Relaxed structures: Pb3S2Se

Films of Pb3S2Se with (11-20) faces were cut to different thicknesses. Each has the bulk's composition, and bare surfaces. Indices refer to the conventional cell of the ordered crystal (P-3m1). On the cubic axes of the simpler crystal in which S and Se aren't told apart, (11-20) is of the type {110}. The in-plane lattice was held at the bulk's, and all atoms relaxed.

The (11-20) surface of Pb3S2Se (P-3m1), 4.2 Å film, relaxed in PBEsol (GPAW):
12
Lattice="10.319 0 0 0 7.2997 0 0 0 15.1074" pbc="T T F"
Pb 5.16 3.65 6.506
Pb 8.557 1.123 6.552
Pb 1.762 6.177 6.552
Se 0 3.65 6.673
S 3.47 1.255 6.913
S 6.849 6.044 6.913
S 6.849 2.395 8.194
S 3.47 4.905 8.194
Se 0 0 8.435
Pb 5.16 0 8.601
Pb 1.762 2.527 8.555
Pb 8.557 4.773 8.555

The (11-20) surface of Pb3S2Se (P-3m1), 8.4 Å film, relaxed in PBEsol (GPAW):
24
Lattice="10.319 0 0 0 7.2997 0 0 0 19.3222" pbc="T T F"
Pb 8.5 1.162 6.483
Se 0 3.65 6.53
Pb 5.16 3.65 6.517
Pb 1.819 6.138 6.483
S 3.49 1.228 6.739
S 6.829 6.072 6.739
S 6.859 2.408 8.249
S 3.46 4.892 8.249
Se 0 0 8.324
Pb 1.76 2.487 8.438
Pb 8.559 4.812 8.438
Pb 5.16 0 8.51
Pb 5.16 3.65 10.812
Pb 8.559 1.163 10.884
Pb 1.76 6.137 10.884
Se 0 3.65 10.999
S 3.46 1.242 11.073
S 6.859 6.057 11.073
S 6.829 2.422 12.583
S 3.49 4.878 12.583
Se 0 0 12.792
Pb 5.16 0 12.805
Pb 1.819 2.488 12.839
Pb 8.5 4.812 12.839
